Relaxed structures: Cu2ZnSnS4

In Cu2ZnSnS4, one Zn atom in 4 was replaced by Ag or Hg. All runs used one cell of 32 atoms, in which the atoms and the lattice relaxed.

Ag substituting for Zn in Cu2ZnSnS4 (Pmn21), 1 in 4, relaxed in r2SCAN:
32
Lattice="0 6.6308 6.3327 0 -6.6426 6.345 7.6279 -0.0059 6.3388" pbc="T T T"
Zn 0 -2.246 3.165
Cu 1.91 1.092 3.181
S 0 2.045 3.942
S 1.851 -1.064 3.994
Sn 0 -4.389 6.322
Cu 1.936 -1.121 6.293
Sn 0 2.177 6.344
Cu 5.696 -1.114 6.384
Zn 3.817 2.204 6.363
S 0 -2.09 7.009
S 3.802 -2.197 7.09
S 0 4.5 7.145
S 1.944 -5.589 7.221
S 1.974 1.011 7.213
S 5.684 1.048 7.215
Ag 0 -2.221 9.49
Sn 3.775 -2.213 9.546
Cu 1.939 1.122 9.509
Cu 5.718 1.086 9.52
Sn 3.853 4.424 9.539
S 0 2.144 10.198
S 5.777 -1.07 10.333
S 3.835 2.119 10.347
S 3.793 -4.518 10.353
S 5.68 5.683 10.446
S 1.948 -0.954 10.453
Cu 5.692 -1.127 12.632
Cu 1.932 -1.12 12.723
Zn 3.811 2.198 12.702
S 3.826 -2.203 13.429
S 5.654 1.005 13.552
Cu 5.689 1.116 15.848

Ag substituting for Zn in Cu2ZnSnS4 (Pmn21), 1 in 4, relaxed in PBEsol:
32
Lattice="0 6.574 6.2843 0 -6.5849 6.2957 7.5683 -0.0054 6.29" pbc="T T T"
Zn 0 -2.223 3.137
Cu 1.897 1.079 3.157
S 0 2.034 3.881
S 1.828 -1.04 3.978
Cu 1.918 -1.107 6.245
Sn 0 -4.342 6.277
Cu 5.653 -1.097 6.334
Sn 0 2.166 6.293
Zn 3.787 2.185 6.312
S 3.773 -2.168 7.009
S 0 -2.041 6.979
S 0 4.494 7.088
S 1.941 -5.555 7.18
S 1.969 0.986 7.169
S 5.627 1.024 7.174
Ag 0 -2.21 9.42
Cu 1.919 1.11 9.435
Cu 5.672 1.073 9.447
Sn 3.739 -2.198 9.47
Sn 3.829 4.381 9.464
S 0 2.122 10.1
S 3.766 -4.511 10.271
S 5.74 -1.046 10.268
S 3.803 2.069 10.265
S 1.9 -0.94 10.378
S 5.669 5.639 10.372
Cu 5.65 -1.113 12.535
Cu 1.916 -1.102 12.624
Zn 3.782 2.179 12.602
S 3.795 -2.173 13.299
S 5.599 0.981 13.459
Cu 5.649 1.105 15.725

Hg substituting for Zn in Cu2ZnSnS4 (Pmn21), 1 in 4, relaxed in r2SCAN:
32
Lattice="0 6.6454 6.3374 0 -6.6532 6.3457 7.6661 -0.0039 6.3416" pbc="T T T"
Zn 0 -2.249 3.17
Cu 1.938 1.085 3.164
S 1.855 -1.066 4.001
S 0 1.998 3.962
Sn 0 -4.431 6.318
Cu 1.961 -1.107 6.296
Cu 5.727 -1.106 6.399
Sn 0 2.193 6.388
Zn 3.832 2.222 6.368
S 0 -2.093 6.981
S 3.823 -2.196 7.094
S 1.962 -5.594 7.217
S 1.985 1.021 7.213
S 5.704 1.055 7.213
S 0 4.518 7.151
Hg 0 -2.235 9.511
Sn 3.837 -2.235 9.54
Cu 1.947 1.149 9.5
Cu 5.728 1.081 9.506
Sn 3.829 4.414 9.536
S 0 2.152 10.208
S 5.811 -1.07 10.343
S 3.809 -4.525 10.361
S 3.857 2.124 10.357
S 1.996 -0.944 10.455
S 5.67 5.706 10.451
Cu 5.705 -1.111 12.638
Cu 1.939 -1.11 12.74
Zn 3.834 2.218 12.71
S 3.844 -2.199 13.435
S 5.681 1.017 13.554
Cu 5.719 1.145 15.841

Hg substituting for Zn in Cu2ZnSnS4 (Pmn21), 1 in 4, relaxed in PBEsol:
32
Lattice="0 6.5927 6.289 0 -6.6016 6.2983 7.613 -0.0044 6.2937" pbc="T T T"
Zn 0 -2.228 3.146
Cu 1.928 1.075 3.142
S 0 1.97 3.906
S 1.834 -1.043 3.984
Sn 0 -4.391 6.273
Cu 1.946 -1.099 6.252
Sn 0 2.181 6.341
Zn 3.805 2.203 6.318
Cu 5.69 -1.098 6.353
S 0 -2.047 6.934
S 3.798 -2.168 7.013
S 0 4.515 7.095
S 1.962 -5.566 7.174
S 1.984 0.997 7.169
S 5.651 1.031 7.17
Hg 0 -2.229 9.444
Cu 1.93 1.142 9.43
Cu 5.685 1.07 9.436
Sn 3.804 -2.221 9.467
Sn 3.809 4.376 9.463
S 0 2.128 10.106
S 3.785 -4.521 10.279
S 5.779 -1.048 10.277
S 3.828 2.076 10.275
S 1.962 -0.922 10.387
S 5.651 5.675 10.382
Cu 5.667 -1.104 12.546
Cu 1.923 -1.103 12.647
Zn 3.807 2.198 12.611
S 3.815 -2.173 13.306
S 5.629 0.992 13.462
Cu 5.683 1.137 15.723
